Relaxed structures: Mg3GaAlO6

In Mg3GaAlO6, one O atom in 24 (site 4 of 6) was replaced by N, F or Cl. All runs used one cell of 44 atoms, in which the atoms and the lattice relaxed.

Mg3GaAlO6 (R3m), relaxed in PBE:
{"group": "R3m", "cell": {"a": 3.217, "c": 41.135}, "sites": [["Al", "3a", 0, 0, 0.0015], ["Ga", "3a", 0, 0, 0.136], ["Mg", "3a", 0, 0, 0.2642], ["Mg", "3a", 0, 0, 0.7389], ["Mg", "3a", 0, 0, 0.8664], ["O", "3a", 0, 0, 0.0873], ["O", "3a", 0, 0, 0.1849], ["O", "3a", 0, 0, 0.3127], ["O", "3a", 0, 0, 0.6905], ["O", "3a", 0, 0, 0.8028], ["O", "3a", 0, 0, 0.9148]]}

N substituting for O (site 4 of 6) in Mg3GaAlO6 (R3m), 1 in 24, spin-polarized, relaxed in PBE:
{"group": "R3m", "cell": {"a": 6.43, "c": 41.355}, "sites": [["Al", "3a", 0, 0, 0.0013], ["Al", "9b", 0, 0.5, 0.0014], ["Ga", "3a", 0, 0, 0.136], ["Ga", "9b", 0.0003, 0.5002, 0.136], ["Mg", "3a", 0, 0, 0.2644], ["Mg", "3a", 0, 0, 0.7376], ["Mg", "3a", 0, 0, 0.8679], ["Mg", "9b", 0.0007, 0.5004, 0.2644], ["Mg", "9b", 0.0009, 0.5005, 0.8667], ["Mg", "9b", 0.0009, 0.5005, 0.7386], ["N", "3a", 0, 0, 0.8028], ["O", "3a", 0, 0, 0.0875], ["O", "3a", 0, 0, 0.1847], ["O", "3a", 0, 0, 0.3127], ["O", "3a", 0, 0, 0.6899], ["O", "3a", 0, 0, 0.9156], ["O", "9b", 0.0004, 0.5002, 0.9149], ["O", "9b", 0.0005, 0.5002, 0.6903], ["O", "9b", 0.1668, 0.3335, 0.646], ["O", "9b", 0.1673, 0.3345, 0.4198], ["O", "9b", 0.1674, 0.3349, 0.5191], ["O", "9b", 0.1676, 0.3352, 0.1362]]}

F substituting for O (site 4 of 6) in Mg3GaAlO6 (R3m), 1 in 24, relaxed in PBE:
{"group": "R3m", "cell": {"a": 6.483, "c": 41.187}, "sites": [["Al", "3a", 0, 0, 0.0012], ["Al", "9b", 0.0016, 0.5008, 0.0013], ["F", "3a", 0, 0, 0.8028], ["Ga", "3a", 0, 0, 0.136], ["Ga", "9b", 0.0147, 0.5074, 0.136], ["Mg", "3a", 0, 0, 0.2639], ["Mg", "3a", 0, 0, 0.7374], ["Mg", "3a", 0, 0, 0.868], ["Mg", "9b", 0.0008, 0.5004, 0.8664], ["Mg", "9b", 0.0009, 0.5005, 0.7387], ["Mg", "9b", 0.001, 0.5005, 0.2645], ["O", "3a", 0, 0, 0.0869], ["O", "3a", 0, 0, 0.1854], ["O", "3a", 0, 0, 0.3124], ["O", "3a", 0, 0, 0.6899], ["O", "3a", 0, 0, 0.9156], ["O", "9b", 0.0031, 0.5016, 0.803], ["O", "9b", 0.1672, 0.3344, 0.248], ["O", "9b", 0.1674, 0.3347, 0.6462], ["O", "9b", 0.1678, 0.3356, 0.0238], ["O", "9b", 0.1688, 0.3375, 0.4211], ["O", "9b", 0.169, 0.338, 0.5178]]}

Cl substituting for O (site 4 of 6) in Mg3GaAlO6 (R3m), 1 in 24, spin-polarized, relaxed in PBE:
{"group": "R3m", "cell": {"a": 6.57, "c": 41.138}, "sites": [["Al", "3a", 0, 0, 0.0008], ["Al", "9b", 0.0017, 0.5009, 0.0009], ["Cl", "3a", 0, 0, 0.8028], ["Ga", "3a", 0, 0, 0.1352], ["Ga", "9b", 0.0559, 0.528, 0.1362], ["Mg", "3a", 0, 0, 0.2637], ["Mg", "3a", 0, 0, 0.7379], ["Mg", "3a", 0, 0, 0.8675], ["Mg", "9b", 0.0007, 0.5004, 0.2643], ["Mg", "9b", 0.0009, 0.5004, 0.7377], ["Mg", "9b", 0.0023, 0.5012, 0.8673], ["O", "3a", 0, 0, 0.0853], ["O", "3a", 0, 0, 0.1875], ["O", "3a", 0, 0, 0.3124], ["O", "3a", 0, 0, 0.69], ["O", "3a", 0, 0, 0.9155], ["O", "9b", 0.0044, 0.5022, 0.1855], ["O", "9b", 0.0056, 0.5028, 0.087], ["O", "9b", 0.0198, 0.5099, 0.8036], ["O", "9b", 0.1668, 0.3337, 0.6461], ["O", "9b", 0.1673, 0.3345, 0.2491], ["O", "9b", 0.1676, 0.3353, 0.0229]]}
